Relaxed structures: ScBiO4

In ScBiO4, a fraction x of the Bi atoms was replaced by Sb. Every composition used one cell of 12 atoms with 2 of these sites, and the atoms and the lattice relaxed.

Sc2BiSbO8 (Immm), relaxed in PBEsol (our DFT code):
{"group": "Immm", "cell": {"a": 6.426, "b": 6.657, "c": 6.923}, "sites": [["Bi", "2b", 0, 0.5, 0.5], ["O", "4g", 0, 0.298, 0], ["O", "4h", 0, 0.1933, 0.5], ["O", "8m", 0.2375, 0, 0.1923], ["Sb", "2a", 0, 0, 0], ["Sc", "4f", 0.2475, 0.5, 0]]}

Sc2BiSbO8 (Immm), relaxed in LDA (Quantum ESPRESSO):
{"group": "Immm", "cell": {"a": 6.387, "b": 6.601, "c": 6.84}, "sites": [["Bi", "2b", 0, 0.5, 0.5], ["O", "4g", 0, 0.2985, 0], ["O", "4h", 0, 0.1924, 0.5], ["O", "8m", 0.2372, 0, 0.1932], ["Sb", "2a", 0, 0, 0], ["Sc", "4f", 0.2473, 0.5, 0]]}

Sc2BiSbO8 (Immm), relaxed in SCAN (VASP):
{"group": "Immm", "cell": {"a": 6.433, "b": 6.661, "c": 6.912}, "sites": [["Bi", "2b", 0, 0.5, 0.5], ["O", "4g", 0, 0.2961, 0], ["O", "4h", 0, 0.1947, 0.5], ["O", "8m", 0.2363, 0, 0.1913], ["Sb", "2a", 0, 0, 0], ["Sc", "4f", 0.247, 0.5, 0]]}

ScSbO4 (Cmmm), relaxed in HSE06 (our DFT code):
{"group": "Cmmm", "cell": {"a": 6.581, "b": 6.879, "c": 3.127}, "sites": [["O", "4g", 0.2052, 0.5, 0], ["O", "4j", 0, 0.1862, 0.5], ["Sb", "2a", 0, 0, 0], ["Sc", "2c", 0, 0.5, 0.5]]}

ScSbO4 (Cmmm), relaxed in PBEsol (our DFT code):
{"group": "Cmmm", "cell": {"a": 6.594, "b": 6.88, "c": 3.138}, "sites": [["O", "4g", 0.2032, 0.5, 0], ["O", "4j", 0, 0.1884, 0.5], ["Sb", "2a", 0, 0, 0], ["Sc", "2c", 0, 0.5, 0.5]]}

ScSbO4 (Cmmm), relaxed in LDA (Quantum ESPRESSO):
{"group": "Cmmm", "cell": {"a": 6.538, "b": 6.795, "c": 3.118}, "sites": [["O", "4g", 0.2027, 0.5, 0], ["O", "4j", 0, 0.1893, 0.5], ["Sb", "2a", 0, 0, 0], ["Sc", "2c", 0, 0.5, 0.5]]}
